Relaxed structures: RbNaMg2P2

The amount of As in RbNaMg2P2 was varied, by putting it in place of one P atom (site 2 of 2) in cells of 48, 24 and 12 atoms. In each cell the atoms and the lattice relaxed.

RbNaMg2P2 (P4mm), relaxed in HSE06 (our DFT code):
{"group": "P4mm", "cell": {"a": 4.368, "c": 7.938}, "sites": [["Mg", "2c", 0, 0.5, 0.3777], ["Na", "1b", 0.5, 0.5, 0.6758], ["P", "1a", 0, 0, 0.5662], ["P", "1b", 0.5, 0.5, 0.2041], ["Rb", "1a", 0, 0, 0.0019]]}

RbNaMg2P2 (P4mm), relaxed in optB88-vdW (VASP):
{"group": "P4mm", "cell": {"a": 4.375, "c": 7.74}, "sites": [["Mg", "2c", 0, 0.5, 0.3752], ["Na", "1b", 0.5, 0.5, 0.6948], ["P", "1a", 0, 0, 0.5659], ["P", "1b", 0.5, 0.5, 0.1934], ["Rb", "1a", 0, 0, 0.9989]]}

RbNaMg2P2 (P4mm), relaxed in r2SCAN+D3(BJ) (our DFT code):
{"group": "P4mm", "cell": {"a": 4.35, "c": 7.716}, "sites": [["Mg", "2c", 0, 0.5, 0.3759], ["Na", "1b", 0.5, 0.5, 0.6901], ["P", "1a", 0, 0, 0.566], ["P", "1b", 0.5, 0.5, 0.1962], ["Rb", "1a", 0, 0, 0.9992]]}

As substituting for P (site 2 of 2) in RbNaMg2P2 (P4mm), 6.25% As, relaxed in HSE06 (our DFT code) (doubtful):
{"group": "I4mm", "cell": {"a": 12.375, "c": 15.877}, "sites": [["As", "2a", 0, 0, 0.9059], ["Mg", "8c", 0.1246, 0.1246, 0.3103], ["Mg", "8c", 0.1261, 0.1261, 0.8116], ["Mg", "16e", 0.1249, 0.3748, 0.311], ["Na", "2a", 0, 0, 0.1573], ["Na", "2a", 0, 0, 0.6628], ["Na", "4b", 0, 0.5, 0.1629], ["Na", "8c", 0.2497, 0.2497, 0.1618], ["P", "2a", 0, 0, 0.3972], ["P", "4b", 0, 0.5, 0.3973], ["P", "8c", 0.2491, 0.2491, 0.3977], ["P", "8d", 0, 0.2495, 0.7173], ["P", "8d", 0, 0.2504, 0.2167], ["Rb", "8d", 0, 0.2492, 0.4987], ["Rb", "8d", 0, 0.254, 0.9997]]}

As substituting for P (site 2 of 2) in RbNaMg2P2 (P4mm), 6.25% As, relaxed in PBEsol (our DFT code):
{"group": "I4mm", "cell": {"a": 12.354, "c": 15.476}, "sites": [["As", "2a", 0, 0, 0.9106], ["Mg", "8c", 0.1247, 0.1247, 0.3114], ["Mg", "8c", 0.1261, 0.1261, 0.8125], ["Mg", "16e", 0.1249, 0.3748, 0.312], ["Na", "2a", 0, 0, 0.1505], ["Na", "2a", 0, 0, 0.6561], ["Na", "4b", 0, 0.5, 0.1563], ["Na", "8c", 0.2497, 0.2497, 0.1551], ["P", "2a", 0, 0, 0.4021], ["P", "4b", 0, 0.5, 0.402], ["P", "8c", 0.2492, 0.2492, 0.4025], ["P", "8d", 0, 0.2496, 0.7169], ["P", "8d", 0, 0.2504, 0.2164], ["Rb", "8d", 0, 0.2493, 0.4989], ["Rb", "8d", 0, 0.254, 0.9998]]}

As substituting for P (site 2 of 2) in RbNaMg2P2 (P4mm), 6.25% As, relaxed in r2SCAN (our DFT code):
{"group": "I4mm", "cell": {"a": 12.395, "c": 15.796}, "sites": [["As", "2a", 0, 0, 0.9061], ["Mg", "8c", 0.1246, 0.1246, 0.3106], ["Mg", "8c", 0.1261, 0.1261, 0.8118], ["Mg", "16e", 0.1249, 0.3748, 0.3112], ["Na", "2a", 0, 0, 0.1555], ["Na", "2a", 0, 0, 0.6609], ["Na", "4b", 0, 0.5, 0.1612], ["Na", "8c", 0.2498, 0.2498, 0.16], ["P", "2a", 0, 0, 0.3978], ["P", "4b", 0, 0.5, 0.3977], ["P", "8c", 0.2492, 0.2492, 0.3981], ["P", "8d", 0, 0.2495, 0.7178], ["P", "8d", 0, 0.2504, 0.2172], ["Rb", "8d", 0, 0.2493, 0.4991], ["Rb", "8d", 0, 0.2539, 0.0001]]}

As substituting for P (site 2 of 2) in RbNaMg2P2 (P4mm), 6.25% As, relaxed in r2SCAN+D3(BJ) (our DFT code):
{"group": "I4mm", "cell": {"a": 12.327, "c": 15.424}, "sites": [["As", "2a", 0, 0, 0.9096], ["Mg", "8c", 0.1246, 0.1246, 0.3114], ["Mg", "8c", 0.1261, 0.1261, 0.8124], ["Mg", "16e", 0.1249, 0.3748, 0.3119], ["Na", "2a", 0, 0, 0.1499], ["Na", "2a", 0, 0, 0.6553], ["Na", "4b", 0, 0.5, 0.1559], ["Na", "8c", 0.2497, 0.2497, 0.1545], ["P", "2a", 0, 0, 0.4014], ["P", "4b", 0, 0.5, 0.4012], ["P", "8c", 0.2493, 0.2493, 0.4017], ["P", "8d", 0, 0.2496, 0.7173], ["P", "8d", 0, 0.2503, 0.2168], ["Rb", "8d", 0, 0.2494, 0.5001], ["Rb", "8d", 0, 0.254, 0.0009]]}

As substituting for P (site 2 of 2) in RbNaMg2P2 (P4mm), 12.5% As, relaxed in HSE06 (our DFT code):
{"group": "I4mm", "cell": {"a": 8.769, "c": 15.86}, "sites": [["As", "2a", 0, 0, 0.1556], ["Mg", "8d", 0, 0.2498, 0.5603], ["Mg", "8d", 0, 0.2519, 0.0613], ["Na", "2a", 0, 0, 0.4078], ["Na", "2a", 0, 0, 0.9135], ["Na", "4b", 0, 0.5, 0.4114], ["P", "2a", 0, 0, 0.6464], ["P", "4b", 0, 0.5, 0.1475], ["P", "8c", 0.2492, 0.2492, 0.9671], ["Rb", "8c", 0.2463, 0.2463, 0.7493]]}

As substituting for P (site 2 of 2) in RbNaMg2P2 (P4mm), 12.5% As, relaxed in PBEsol (our DFT code):
{"group": "I4mm", "cell": {"a": 8.756, "c": 15.45}, "sites": [["As", "2a", 0, 0, 0.1608], ["Mg", "8d", 0, 0.2499, 0.5611], ["Mg", "8d", 0, 0.2519, 0.0626], ["Na", "2a", 0, 0, 0.4003], ["Na", "2a", 0, 0, 0.9074], ["Na", "4b", 0, 0.5, 0.4044], ["P", "2a", 0, 0, 0.6509], ["P", "4b", 0, 0.5, 0.1525], ["P", "8c", 0.249, 0.249, 0.9668], ["Rb", "8c", 0.246, 0.246, 0.7495]]}

As substituting for P (site 2 of 2) in RbNaMg2P2 (P4mm), 12.5% As, relaxed in r2SCAN (our DFT code):
{"group": "I4mm", "cell": {"a": 8.783, "c": 15.777}, "sites": [["As", "2a", 0, 0, 0.156], ["Mg", "8d", 0, 0.2498, 0.5604], ["Mg", "8d", 0, 0.2518, 0.0617], ["Na", "2a", 0, 0, 0.4057], ["Na", "2a", 0, 0, 0.9118], ["Na", "4b", 0, 0.5, 0.4096], ["P", "2a", 0, 0, 0.6468], ["P", "4b", 0, 0.5, 0.148], ["P", "8c", 0.2492, 0.2492, 0.9676], ["Rb", "8c", 0.2463, 0.2463, 0.7498]]}

As substituting for P (site 2 of 2) in RbNaMg2P2 (P4mm), 12.5% As, relaxed in r2SCAN+D3(BJ) (our DFT code):
{"group": "I4mm", "cell": {"a": 8.736, "c": 15.4}, "sites": [["As", "2a", 0, 0, 0.1599], ["Mg", "8d", 0, 0.2499, 0.561], ["Mg", "8d", 0, 0.2518, 0.0626], ["Na", "2a", 0, 0, 0.3996], ["Na", "2a", 0, 0, 0.9069], ["Na", "4b", 0, 0.5, 0.4039], ["P", "2a", 0, 0, 0.65], ["P", "4b", 0, 0.5, 0.1517], ["P", "8c", 0.249, 0.249, 0.9672], ["Rb", "8c", 0.2459, 0.2459, 0.7507]]}

As substituting for P (site 2 of 2) in RbNaMg2P2 (P4mm), 25% As, relaxed in HSE06 (our DFT code) (doubtful):
12
Lattice="4.4012 4.4012 0 -4.4012 4.4012 0 0 -4.4012 7.9324" pbc="T T T"
Na 2.201 2.201 2.516
Na -2.201 2.201 2.57
P 0 0 3.445
P 0 4.401 3.445
Mg -0.021 -2.201 4.925
Mg -2.201 -0.021 4.925
Mg 2.201 0.021 4.925
Mg 0.021 2.201 4.925
P 2.201 2.201 6.301
As -2.201 2.201 6.401
Rb 0 0 7.928
Rb 0 4.401 7.928

As substituting for P (site 2 of 2) in RbNaMg2P2 (P4mm), 25% As, relaxed in PBEsol (our DFT code):
12
Lattice="4.395 4.395 0 -4.395 4.395 0 0 -4.395 7.7218" pbc="T T T"
Na 2.198 2.198 2.34
Na -2.198 2.198 2.392
P 0 0 3.35
P 0 4.395 3.35
Mg -0.02 -2.198 4.811
Mg -2.198 -0.02 4.811
Mg 2.198 0.02 4.811
Mg 0.02 2.198 4.811
P 2.198 2.198 6.212
As -2.198 2.198 6.307
Rb 0 0 7.719
Rb 0 4.395 7.719

As substituting for P (site 2 of 2) in RbNaMg2P2 (P4mm), 25% As, relaxed in r2SCAN (our DFT code):
12
Lattice="4.408 4.408 0 -4.408 4.408 0 0 -4.408 7.887" pbc="T T T"
Rb 0 0 0.002
Rb 0 4.408 0.002
Na -2.204 2.204 2.524
Na 2.204 2.204 2.472
P 0 0 3.434
P 0 4.408 3.434
Mg -0.02 -2.204 4.901
Mg -2.204 -0.02 4.901
Mg 2.204 0.02 4.901
Mg 0.02 2.204 4.901
P 2.204 2.204 6.274
As -2.204 2.204 6.37

As substituting for P (site 2 of 2) in RbNaMg2P2 (P4mm), 25% As, relaxed in optB88-vdW (VASP):
12
Lattice="4.4134 4.4134 0 -4.4134 4.4134 0 0 -4.4134 7.7244" pbc="T T T"
Rb 0 0 0.018
Rb 0 4.413 0.018
Na 2.207 2.207 2.294
Na -2.207 2.207 2.35
P 0 0 3.36
P 0 4.413 3.36
Mg -0.022 -2.207 4.815
Mg -2.207 -0.022 4.815
Mg 2.207 0.022 4.815
Mg 0.022 2.207 4.815
P 2.207 2.207 6.223
As -2.207 2.207 6.321

As substituting for P (site 2 of 2) in RbNaMg2P2 (P4mm), 25% As, relaxed in r2SCAN+D3(BJ) (our DFT code):
12
Lattice="4.3851 4.3851 0 -4.3851 4.3851 0 0 -4.3851 7.6949" pbc="T T T"
Rb 0 0 0.015
Rb 0 4.385 0.015
Na 2.193 2.193 2.323
Na -2.193 2.193 2.373
P 0 0 3.346
P 0 4.385 3.346
Mg -0.019 -2.193 4.793
Mg -2.193 -0.019 4.793
Mg 2.193 0.019 4.793
Mg 0.019 2.193 4.793
P 2.193 2.193 6.18
As -2.193 2.193 6.27
